Magnetic moments of Fe3WO6 (P-1)

The starting structure is that of Mg3TeO6 (R-3), with Mg replaced by Fe, and Te replaced by W.

Method
VASP relaxed the atoms and the lattice in PBE+U, with PBE PAW potentials (O, Fe_pv, W_sv), a 520 eV cutoff, Gaussian smearing of 0.05 eV, U = 5.3 eV on Fe d, U = 6.2 eV on W d and 4×4×4 k-points along the computed cell's own vectors. r2SCAN was run once at that geometry, with no U, from the same starting spins. The spins are collinear and spin–orbit coupling is left out, so no moment has an orbital part. An atom's moment is the part within a sphere round it, so the atoms' moments needn't add up to the cell's. In a test, such moments on V to Ni lay typically 0.2 to 0.4 μB from measured ordered moments. In a test, a search of spin orders like the one below ended with antiparallel spins for three in four known antiferromagnets, and with parallel ones for seven in eight ferromagnets.

Computing times, on virtual CPUs of a shared server
Method | k-points | Work | Runs | Total CPU time
PBE+U (VASP) | 4×4×4 | 1 cell of 20 atoms, relaxed | 12 | 18 h
r2SCAN (VASP) | 4×4×4 | 1 cell of 20 atoms, fixed geometry | 1 | 7.4 h
A total includes any relaxation, mostly from another method's geometry, and further runs for band edges, spin states, other properties or references, whose cells and meshes can differ.

The relaxed crystal lies within 0.1 Å of the higher symmetry R-3. In a test of crystals so near a higher symmetry, about one in twenty had stopped over 1 meV per atom short of its minimum. The PBE+U formation energy is against the pure elements, each relaxed by the same method but with no U on Fe or W. It includes the fitted corrections of Wang et al. (2021) that the Materials Project uses: −0.687 eV for each O, −2.256 eV for each Fe and −4.438 eV for each W. In a test on known compounds, such values lay typically 0.05 eV per atom from measured enthalpies, and over 0.18 in one case of ten. It doesn't show whether the crystal is stable against other compounds.

Structure
The crystal is triclinic (P-1). Its 20-atom cell in POSCAR format:
Fe3WO6
1.0
4.3973 2.5343 3.5859
-4.4001 2.5455 3.5814
0.0084 -5.0649 3.5731
O Fe W
12 6 2
Direct
0.4394 0.5952 0.7946
0.794 0.4416 0.5953
0.5943 0.7939 0.4406
0.5606 0.4048 0.2054
0.206 0.5584 0.4047
0.4057 0.2061 0.5594
0.9283 0.0791 0.297
0.2961 0.9316 0.0788
0.9228 0.7036 0.0714
0.7039 0.0684 0.9212
0.0717 0.9209 0.703
0.0772 0.2964 0.9286
0.2418 0.5548 0.0611
0.5556 0.061 0.2423
0.9386 0.7579 0.4446
0.4444 0.939 0.7577
0.7582 0.4452 0.9389
0.0614 0.2421 0.5554
0 0 0
0.5 0.5 0.5

Spin moments in μB, in the same order of atoms:
PBE+U: −0.02 −0.01 0.01 0.02 0.01 −0.01 0.02 0.01 0.02 −0.01 −0.02 −0.02 3.74 3.74 3.74 −3.74 −3.74 −3.74 0.00 0.00
r2SCAN: −0.04 −0.04 0.04 0.04 0.04 −0.04 0.02 0.02 0.02 −0.02 −0.02 −0.02 3.66 3.65 3.65 −3.65 −3.66 −3.65 0.00 0.00

Results
Net spin moment of the 20-atom cell: PBE+U gives 0.00 μB, r2SCAN gives 0.00 μB
Formation energy: PBE+U gives −1.810 eV/atom
Volume: PBE+U gives 11.98 Å³ per atom

In PBE+U the state given has antiparallel spins that cancel, and a gap at the computed k-points. Its spins started with sizes of 5 μB on Fe. The crystal was first relaxed from a start with parallel spins, and two other patterns of signs were then tried at that geometry. The lower lay 4 meV per atom of Fe below the first state, so it was relaxed in its turn and is the one given. The first had parallel spins, with a net moment of 24.00 μB for this cell. So small a difference leaves the true order open. The relaxation kept the symmetry of the atoms and their starting spins. Any distortions of under 0.02 Å were then averaged out. The crystal started in the space group R-3 and ended in P-1. That change may belong to this one state at 0 K, and need not be seen in a sample.